Monoclinic In5Sn2Bi4 from first principles

The starting structure is a calculated one from the Alexandria database (agm005655835).

Method
The geometry is from PBEsol (our DFT code, 420 eV cutoff) under symmetry constraints. Single-point runs followed with the hybrid HSE06 (our DFT code).

Computing times, on virtual CPUs of a shared AMD EPYC server
Method | k-points | One run
PBEsol (our DFT code) | 4×10×3 | 70 s on 1 CPU
rMGGAC (VASP) | 4×10×3 | not given
HSE06 (our DFT code) | 4×10×3 | 51 s on 8 CPUs
One run is the wall time to compute the 11-atom cell from scratch, at fixed geometry with those k-points, plus any analysis of its bands, orbitals and charges, which differs between methods.

HSE06 tends to make a metal's bands too wide and its moments too large, so a GGA is often nearer to measurement. The density of states is a broadened average over interpolated bands, and can be 20% or more from the value at the Fermi level itself.

Structure
Monoclinic, P2/m (No. 10), with a = 8.347 Å, b = 3.357 Å, c = 10.969 Å, β = 93.2°
In 1a (0, 0, 0), 2m (0.078, 0, 0.2795), 2m (0.707, 0, 0.1727)
Sn 2m (0.436, 0, 0.3623)
Bi 2n (0.185, 1/2, 0.5621), 2n (0.347, 1/2, 0.0927)

Properties
Property | Method and value
Formation energy (eV/atom) | PBEsol gives 0.037
Volume per atom (Å³) | PBEsol gives 27.90
Density of states within 0.4 eV of E_F (states/eV per atom) | PBEsol gives 0.52, HSE06 gives 0.45
Highest phonon at Γ (cm⁻¹) | PBEsol gives 120

It has no band gap in PBEsol. It has none in HSE06 either. r2SCAN-L in the program VASP has no result, as it failed a test of convergence. r2SCAN in our DFT code has no result, as its relaxation didn't settle in 14 steps.

Stability
At 0 K, PBEsol finds a vibration that is very soft or unstable. In PBEsol it is unstable against its elements.